Relaxed structures: SnGe3

One point defect at a time was put into SnGe3: Ge vacancy (site 3 of 6); Sn-on-Ge antisite (site 6 of 6); Sn vacancy (next to 4 Ge). The perfect cell has 32 atoms. Its lattice was held, and the atoms relaxed.

SnGe3 (C2/m), relaxed in r2SCAN:
{"group": "C2/m", "cell": {"a": 13.858, "b": 4.162, "c": 14.491, "beta": 100.02}, "sites": [["Ge", "4i", 0.02, 0, 0.4203], ["Ge", "4i", 0.036, 0, 0.9282], ["Ge", "4i", 0.0368, 0.5, 0.6681], ["Ge", "4i", 0.216, 0.5, 0.7148], ["Ge", "4i", 0.2178, 0, 0.9572], ["Ge", "4i", 0.2277, 0.5, 0.1964], ["Sn", "4i", 0.0327, 0.5, 0.1722], ["Sn", "4i", 0.2123, 0, 0.4422]]}

SnGe3 (started in C2/m), relaxed in PBEsol (doubtful: it relaxed to a cell whose proportions differ from the given one's by over 8%):
{"group": "P-1", "cell": {"a": 4.148, "b": 7.221, "c": 14.515, "alpha": 99.52, "beta": 90.0, "gamma": 106.69}, "sites": [["Ge", "2i", 0.0196, 0.0392, 0.4203], ["Ge", "2i", 0.036, 0.0723, 0.9283], ["Ge", "2i", 0.2179, 0.4359, 0.9573], ["Ge", "2i", 0.2725, 0.5448, 0.8039], ["Ge", "2i", 0.284, 0.568, 0.2846], ["Ge", "2i", 0.4632, 0.9267, 0.3317], ["Sn", "2i", 0.2119, 0.4238, 0.4411], ["Sn", "2i", 0.467, 0.9345, 0.8276]]}

SnGe3 (C2/m), relaxed in r2SCAN+rVV10:
{"group": "C2/m", "cell": {"a": 13.803, "b": 4.145, "c": 14.425, "beta": 100.02}, "sites": [["Ge", "4i", 0.02, 0, 0.4203], ["Ge", "4i", 0.036, 0, 0.9281], ["Ge", "4i", 0.0369, 0.5, 0.6679], ["Ge", "4i", 0.216, 0.5, 0.7149], ["Ge", "4i", 0.2178, 0, 0.9573], ["Ge", "4i", 0.2278, 0.5, 0.1964], ["Sn", "4i", 0.0328, 0.5, 0.1724], ["Sn", "4i", 0.2123, 0, 0.4423]]}

A neutral Ge vacancy (site 3 of 6) in SnGe3 (C2/m), 32-atom cell, relaxed in r2SCAN:
31
Lattice="-6.9289 2.0811 0.0006 0 8.3244 0 2.5208 -4.1622 -14.27" pbc="T T T"
Ge -0.595 4.148 -13.652
Ge 1.467 -0.008 -13.285
Ge 1.847 4.169 -13.202
Ge -1.58 0.084 -11.953
Sn -4.344 0.101 -11.887
Sn -4.386 4.079 -11.864
Ge -1.73 4.172 -11.457
Ge -1.177 -1.962 -10.383
Ge -1.168 2.024 -10.312
Ge 1.18 -2.066 -9.599
Ge 1.187 2.086 -9.572
Ge -5.201 2.079 -8.288
Ge -5.195 6.26 -8.309
Sn -2.557 6.305 -8.084
Sn -2.572 2.031 -8.035
Sn -1.822 4.178 -6.345
Sn -1.827 -0.018 -6.238
Ge 0.803 -0.004 -5.981
Ge 0.802 4.162 -6.002
Ge -5.583 4.163 -4.703
Ge -5.584 8.314 -4.695
Ge -3.204 4.159 -4.046
Ge -3.226 8.293 -3.958
Ge -2.67 2.093 -2.711
Ge -2.688 6.186 -2.654
Sn -0.017 2.094 -2.4
Sn -0.011 6.209 -2.393
Ge -6.211 2.075 -0.966
Ge -6.289 6.229 -0.864
Ge -3.769 2.141 -0.453
Ge -3.805 6.117 -0.36

A neutral Ge vacancy (site 3 of 6) in SnGe3 (C2/m), 32-atom cell, relaxed in PBEsol (doubtful: it relaxed to a cell whose proportions differ from the given one's by over 8%):
31
Lattice="-6.9168 2.0741 -0.0023 0 8.2962 0 2.5105 -4.1481 -14.2964" pbc="T T T"
Ge -0.612 4.138 -13.713
Ge 1.285 -0.012 -13.403
Ge 1.828 4.158 -13.231
Ge -1.574 0.097 -12.079
Sn -4.352 0.154 -11.95
Sn -4.398 4.016 -11.927
Ge -1.737 4.147 -11.499
Ge -1.207 -1.934 -10.449
Ge -1.186 1.991 -10.356
Ge 1.161 -2.05 -9.651
Ge 1.176 2.07 -9.613
Ge -5.2 6.243 -8.352
Ge -5.211 2.067 -8.312
Sn -2.574 2.006 -8.058
Sn -2.555 6.3 -8.122
Sn -1.823 4.168 -6.362
Sn -1.829 -0.026 -6.214
Ge 0.811 -0.007 -5.982
Ge 0.806 4.148 -6.022
Ge -5.564 4.154 -4.708
Ge -5.571 8.278 -4.693
Ge -3.18 4.144 -4.04
Ge -3.216 8.257 -3.915
Ge -2.664 2.094 -2.677
Ge -2.668 6.148 -2.609
Sn -0.007 2.097 -2.397
Sn 0.02 6.18 -2.364
Ge -6.153 2.084 -0.942
Ge -6.248 6.194 -0.807
Ge -3.7 2.252 -0.371
Ge -3.743 5.997 -0.276

A neutral Sn-on-Ge antisite (site 6 of 6) in SnGe3 (C2/m), 32-atom cell, relaxed in r2SCAN:
32
Lattice="-6.9289 2.0811 0.0006 0 8.3244 0 2.5208 -4.1622 -14.27" pbc="T T T"
Ge -0.6 4.165 -13.665
Ge -0.596 -0.003 -13.649
Ge 1.849 4.165 -13.286
Ge 1.841 -0.003 -13.206
Sn -4.385 -0.027 -11.826
Sn -4.378 4.189 -11.838
Ge -1.75 -0.007 -11.47
Ge -1.744 4.169 -11.477
Ge -1.191 2.082 -10.224
Ge -1.188 6.241 -10.204
Ge 1.181 -2.106 -9.566
Ge 1.167 2.107 -9.59
Ge -5.16 2.094 -8.41
Ge -5.198 6.231 -8.277
Sn -2.583 2.106 -7.992
Sn -2.597 6.219 -7.974
Sn -1.979 0.002 -6.329
Sn -1.826 4.161 -6.305
Sn 0.767 0.001 -6.002
Ge 0.784 4.16 -5.995
Ge -5.551 4.254 -4.672
Ge -5.584 8.231 -4.656
Ge -3.191 4.184 -4.047
Ge -3.231 8.304 -4.027
Ge -2.659 2.084 -2.801
Ge -2.632 6.241 -2.766
Sn -0.019 2.106 -2.436
Sn -0.012 6.217 -2.404
Ge -6.228 2.09 -1.047
Ge -6.249 6.233 -0.968
Ge -3.791 2.087 -0.609
Ge -3.799 6.238 -0.592

A neutral Sn-on-Ge antisite (site 6 of 6) in SnGe3 (C2/m), 32-atom cell, relaxed in PBEsol (doubtful: it relaxed to a cell whose proportions differ from the given one's by over 8%):
32
Lattice="-6.9168 2.0741 -0.0023 0 8.2962 0 2.5105 -4.1481 -14.2964" pbc="T T T"
Ge -0.601 -0.003 -13.676
Ge -0.606 4.151 -13.694
Ge 1.839 4.152 -13.317
Ge 1.83 -0.003 -13.228
Sn -4.373 4.179 -11.86
Sn -4.381 -0.029 -11.847
Ge -1.752 -0.008 -11.496
Ge -1.745 4.155 -11.505
Ge -1.194 2.076 -10.253
Ge -1.189 6.22 -10.231
Ge 1.178 -2.101 -9.586
Ge 1.164 2.102 -9.612
Ge -5.159 2.088 -8.431
Ge -5.198 6.21 -8.296
Sn -2.582 2.101 -8.023
Sn -2.597 6.195 -8.006
Sn -1.975 0.002 -6.33
Sn -1.825 4.147 -6.303
Sn 0.77 0 -6.015
Ge 0.783 4.145 -6.009
Ge -5.546 4.241 -4.679
Ge -5.579 8.202 -4.663
Ge -3.187 4.17 -4.048
Ge -3.226 8.275 -4.029
Ge -2.657 2.078 -2.805
Ge -2.628 6.221 -2.767
Sn -0.024 2.1 -2.444
Sn -0.013 6.194 -2.408
Ge -6.215 2.084 -1.052
Ge -6.237 6.21 -0.966
Ge -3.782 2.08 -0.61
Ge -3.792 6.216 -0.592

A neutral Sn vacancy (next to 4 Ge) in SnGe3 (C2/m), 32-atom cell, relaxed in r2SCAN:
31
Lattice="-6.9289 2.0811 0.0006 0 8.3244 0 2.5208 -4.1622 -14.27" pbc="T T T"
Ge -0.662 0.031 -13.718
Ge -0.619 4.153 -13.69
Ge 1.827 0.054 -13.414
Ge 1.839 4.137 -13.335
Sn -4.392 0.036 -11.939
Sn -4.432 4.149 -11.831
Ge -1.759 0.004 -11.497
Ge -1.775 4.159 -11.493
Ge -1.199 2.082 -10.211
Ge -1.199 6.24 -10.221
Ge 1.187 -2.079 -9.586
Ge 1.165 2.069 -9.501
Ge -5.194 6.265 -8.257
Ge -5.226 2.041 -8.226
Sn -2.6 2.069 -7.963
Sn -2.572 6.243 -7.956
Sn -1.807 0.004 -6.214
Sn -1.799 4.142 -6.231
Ge 0.829 -0.093 -5.861
Ge 0.824 4.202 -5.916
Ge -5.569 4.158 -4.717
Ge -5.669 8.259 -4.398
Ge -3.189 4.206 -3.983
Ge -3.199 8.246 -3.956
Ge -2.649 2.066 -2.806
Ge -2.341 6.233 -2.699
Sn -0.009 2.104 -2.427
Ge -6.315 6.548 -1.285
Ge -6.307 1.899 -1.17
Ge -3.839 6.283 -0.713
Ge -3.859 2.063 -0.639

A neutral Sn vacancy (next to 4 Ge) in SnGe3 (C2/m), 32-atom cell, relaxed in PBEsol (doubtful: it relaxed to a cell whose proportions differ from the given one's by over 8%):
31
Lattice="-6.9168 2.0741 -0.0023 0 8.2962 0 2.5105 -4.1481 -14.2964" pbc="T T T"
Ge -0.72 0.057 -13.789
Ge -0.623 4.142 -13.721
Ge 1.799 0.104 -13.572
Ge 1.85 4.121 -13.392
Sn -4.408 0.081 -12.038
Sn -4.46 4.122 -11.866
Ge -1.773 0.013 -11.535
Ge -1.796 4.137 -11.525
Ge -1.214 6.219 -10.257
Ge -1.206 2.072 -10.228
Ge 1.189 -2.065 -9.637
Ge 1.163 2.038 -9.497
Ge -5.182 6.243 -8.284
Ge -5.228 2.008 -8.2
Sn -2.59 2.045 -7.965
Sn -2.554 6.205 -7.966
Sn -1.787 -0.016 -6.2
Sn -1.782 4.11 -6.218
Ge 0.851 4.163 -5.912
Ge 0.847 -0.137 -5.788
Ge -5.566 4.13 -4.663
Ge -5.642 8.154 -4.309
Ge -3.162 4.182 -3.959
Ge -3.142 8.197 -3.918
Ge -2.6 2.052 -2.77
Ge -2.272 6.182 -2.647
Sn 0.042 2.135 -2.307
Ge -6.376 6.876 -1.506
Ge -6.336 1.704 -1.252
Ge -3.905 6.302 -0.752
Ge -3.898 2.051 -0.642

A neutral Sn vacancy (next to 4 Ge) in SnGe3 (C2/m), 32-atom cell, relaxed in r2SCAN+rVV10:
31
Lattice="-6.9017 2.0727 0 0 8.2907 0 2.5097 -4.1454 -14.2046" pbc="T T T"
Ge -0.679 0.042 -13.673
Ge -0.616 4.142 -13.629
Ge 1.812 0.088 -13.409
Ge 1.839 4.123 -13.291
Sn -4.38 0.061 -11.923
Sn -4.427 4.136 -11.776
Ge -1.757 0.01 -11.451
Ge -1.776 4.14 -11.444
Ge -1.197 2.073 -10.162
Ge -1.199 6.217 -10.184
Ge 1.184 -2.066 -9.559
Ge 1.158 2.051 -9.441
Ge -5.21 2.018 -8.166
Ge -5.173 6.244 -8.223
Sn -2.588 2.053 -7.92
Sn -2.558 6.21 -7.922
Sn -1.796 -0.008 -6.176
Sn -1.787 4.12 -6.194
Ge 0.829 4.172 -5.879
Ge 0.829 -0.116 -5.792
Ge -5.548 4.131 -4.671
Ge -5.635 8.187 -4.326
Ge -3.167 4.182 -3.952
Ge -3.161 8.208 -3.914
Ge -2.617 2.057 -2.772
Ge -2.314 6.195 -2.664
Sn 0.014 2.104 -2.367
Ge -6.314 6.651 -1.38
Ge -6.301 1.807 -1.21
Ge -3.851 6.276 -0.719
Ge -3.867 2.055 -0.636
